Relaxed structures: Ti2Nb3VN6

Biaxial strain was applied to Ti2Nb3VN6 in the (0001) plane. Positive strain is tensile. The atoms and the rest of the lattice relaxed, so that the only stress is the imposed one.

Ti2Nb3VN6 (P3m1), +1% biaxial strain in the (0001) plane, relaxed in PBEsol (VASP):
{"group": "P3m1", "cell": {"a": 3.035, "c": 14.83}, "sites": [["N", "1a", 0, 0, 0.2381], ["N", "1a", 0, 0, 0.7508], ["N", "1b", "1/3", "2/3", 0.415], ["N", "1b", "1/3", "2/3", 0.9263], ["N", "1c", "2/3", "1/3", 0.0788], ["N", "1c", "2/3", "1/3", 0.5913], ["Nb", "1a", 0, 0, 0.5033], ["Nb", "1c", "2/3", "1/3", 0.3264], ["Nb", "1c", "2/3", "1/3", 0.8385], ["Ti", "1b", "1/3", "2/3", 0.1587], ["Ti", "1b", "1/3", "2/3", 0.6707], ["V", "1a", 0, 0, 0.0022]]}

Ti2Nb3VN6 (P3m1), +2% biaxial strain in the (0001) plane, relaxed in PBEsol (VASP):
{"group": "P3m1", "cell": {"a": 3.065, "c": 14.671}, "sites": [["N", "1a", 0, 0, 0.2385], ["N", "1a", 0, 0, 0.7517], ["N", "1b", "1/3", "2/3", 0.4151], ["N", "1b", "1/3", "2/3", 0.9263], ["N", "1c", "2/3", "1/3", 0.0786], ["N", "1c", "2/3", "1/3", 0.5909], ["Nb", "1a", 0, 0, 0.5032], ["Nb", "1c", "2/3", "1/3", 0.3264], ["Nb", "1c", "2/3", "1/3", 0.8395], ["Ti", "1b", "1/3", "2/3", 0.1591], ["Ti", "1b", "1/3", "2/3", 0.6702], ["V", "1a", 0, 0, 0.0006]]}

Ti2Nb3VN6 (P3m1), +3% biaxial strain in the (0001) plane, relaxed in PBEsol (VASP):
{"group": "P3m1", "cell": {"a": 3.095, "c": 14.521}, "sites": [["N", "1a", 0, 0, 0.239], ["N", "1a", 0, 0, 0.7525], ["N", "1b", "1/3", "2/3", 0.4151], ["N", "1b", "1/3", "2/3", 0.9262], ["N", "1c", "2/3", "1/3", 0.0786], ["N", "1c", "2/3", "1/3", 0.5905], ["Nb", "1a", 0, 0, 0.5032], ["Nb", "1c", "2/3", "1/3", 0.3265], ["Nb", "1c", "2/3", "1/3", 0.8405], ["Ti", "1b", "1/3", "2/3", 0.1593], ["Ti", "1b", "1/3", "2/3", 0.6697], ["V", "1a", 0, 0, 0.9989]]}

Ti2Nb3VN6 (P3m1), +3% biaxial strain in the (0001) plane, other dimensions held, relaxed in PBEsol (VASP):
{"group": "P3m1", "cell": {"a": 3.095, "c": 14.981}, "sites": [["N", "1a", 0, 0, 0.2391], ["N", "1a", 0, 0, 0.7516], ["N", "1b", "1/3", "2/3", 0.4151], ["N", "1b", "1/3", "2/3", 0.9255], ["N", "1c", "2/3", "1/3", 0.0789], ["N", "1c", "2/3", "1/3", 0.5905], ["Nb", "1a", 0, 0, 0.5032], ["Nb", "1c", "2/3", "1/3", 0.3267], ["Nb", "1c", "2/3", "1/3", 0.8389], ["Ti", "1b", "1/3", "2/3", 0.1593], ["Ti", "1b", "1/3", "2/3", 0.6702], ["V", "1a", 0, 0, 0.0011]]}
